Relaxed structures: MgCdGa4O8

Biaxial strain was applied to MgCdGa4O8 in the (001) plane. Positive strain is tensile. The atoms and the rest of the lattice relaxed, so that the only stress is the imposed one.

MgCdGa4O8 (F-43m), relaxed in PBE (VASP):
{"group": "F-43m", "cell": {"a": 8.616}, "sites": [["Cd", "4d", 0.25, 0.25, 0.75], ["Ga", "16e", 0.1254, 0.1254, 0.3746], ["Mg", "4a", 0, 0, 0], ["O", "16e", 0.1072, 0.1072, 0.6072], ["O", "16e", 0.1366, 0.1366, 0.1366]]}

MgCdGa4O8 (F-43m), relaxed in LDA (SIESTA):
{"group": "F-43m", "cell": {"a": 8.463}, "sites": [["Cd", "4d", 0.25, 0.25, 0.75], ["Ga", "16e", 0.1255, 0.1255, 0.3745], ["Mg", "4a", 0, 0, 0], ["O", "16e", 0.1075, 0.1075, 0.6075], ["O", "16e", 0.137, 0.137, 0.137]]}

MgCdGa4O8 (F-43m), -2% biaxial strain in the (001) plane, relaxed in PBE (VASP):
{"group": "I-4m2", "cell": {"a": 5.97, "c": 8.842}, "sites": [["Cd", "2d", 0, 0.5, 0.75], ["Ga", "8i", 0, 0.2512, 0.3749], ["Mg", "2a", 0, 0, 0], ["O", "8i", 0, 0.2184, 0.6039], ["O", "8i", 0, 0.2696, 0.1393]]}

MgCdGa4O8 (F-43m), -2% biaxial strain in the (001) plane, relaxed in LDA (SIESTA):
{"group": "I-4m2", "cell": {"a": 5.865, "c": 8.693}, "sites": [["Cd", "2d", 0, 0.5, 0.75], ["Ga", "8i", 0, 0.2512, 0.3745], ["Mg", "2a", 0, 0, 0], ["O", "8i", 0, 0.2196, 0.6035], ["O", "8i", 0, 0.2696, 0.1406]]}

MgCdGa4O8 (F-43m), -1% biaxial strain in the (001) plane, relaxed in PBE (VASP):
{"group": "I-4m2", "cell": {"a": 6.031, "c": 8.729}, "sites": [["Cd", "2d", 0, 0.5, 0.75], ["Ga", "8i", 0, 0.251, 0.3747], ["Mg", "2a", 0, 0, 0], ["O", "8i", 0, 0.2164, 0.6056], ["O", "8i", 0, 0.2714, 0.1379]]}

MgCdGa4O8 (F-43m), -1% biaxial strain in the (001) plane, relaxed in LDA (SIESTA):
{"group": "I-4m2", "cell": {"a": 5.924, "c": 8.579}, "sites": [["Cd", "2d", 0, 0.5, 0.75], ["Ga", "8i", 0, 0.2512, 0.3745], ["Mg", "2a", 0, 0, 0], ["O", "8i", 0, 0.2173, 0.6055], ["O", "8i", 0, 0.2719, 0.1388]]}

MgCdGa4O8 (F-43m), +1% biaxial strain in the (001) plane, relaxed in PBE (VASP):
{"group": "I-4m2", "cell": {"a": 6.153, "c": 8.502}, "sites": [["Cd", "2c", 0, 0.5, 0.25], ["Ga", "8i", 0, 0.2506, 0.6255], ["Mg", "2a", 0, 0, 0], ["O", "8i", 0, 0.2127, 0.391], ["O", "8i", 0, 0.2748, 0.8648]]}

MgCdGa4O8 (F-43m), +1% biaxial strain in the (001) plane, relaxed in LDA (SIESTA):
{"group": "I-4m2", "cell": {"a": 6.044, "c": 8.347}, "sites": [["Cd", "2c", 0, 0.5, 0.25], ["Ga", "8i", 0, 0.251, 0.6256], ["Mg", "2a", 0, 0, 0], ["O", "8i", 0, 0.2129, 0.3904], ["O", "8i", 0, 0.2761, 0.8648]]}

MgCdGa4O8 (F-43m), +2% biaxial strain in the (001) plane, relaxed in PBE (VASP):
{"group": "I-4m2", "cell": {"a": 6.214, "c": 8.391}, "sites": [["Cd", "2d", 0, 0.5, 0.75], ["Ga", "8i", 0, 0.2504, 0.3744], ["Mg", "2a", 0, 0, 0], ["O", "8i", 0, 0.211, 0.6107], ["O", "8i", 0, 0.2764, 0.1337]]}

MgCdGa4O8 (F-43m), +2% biaxial strain in the (001) plane, relaxed in LDA (SIESTA):
{"group": "I-4m2", "cell": {"a": 6.104, "c": 8.231}, "sites": [["Cd", "2d", 0, 0.5, 0.75], ["Ga", "8i", 0, 0.2509, 0.3744], ["Mg", "2a", 0, 0, 0], ["O", "8i", 0, 0.2109, 0.6118], ["O", "8i", 0, 0.2782, 0.1332]]}

MgCdGa4O8 (F-43m), +2% biaxial strain in the (001) plane, other dimensions held, relaxed in PBE (VASP):
{"group": "I-4m2", "cell": {"a": 6.214, "c": 8.616}, "sites": [["Cd", "2d", 0, 0.5, 0.75], ["Ga", "8i", 0, 0.2504, 0.3745], ["Mg", "2a", 0, 0, 0], ["O", "8i", 0, 0.2128, 0.6082], ["O", "8i", 0, 0.2752, 0.1362]]}

MgCdGa4O8 (F-43m), +2% biaxial strain in the (001) plane, other dimensions held, relaxed in LDA (SIESTA):
{"group": "I-4m2", "cell": {"a": 6.104, "c": 8.463}, "sites": [["Cd", "2d", 0, 0.5, 0.75], ["Ga", "8i", 0, 0.2508, 0.3744], ["Mg", "2a", 0, 0, 0], ["O", "8i", 0, 0.213, 0.6088], ["O", "8i", 0, 0.2767, 0.1363]]}
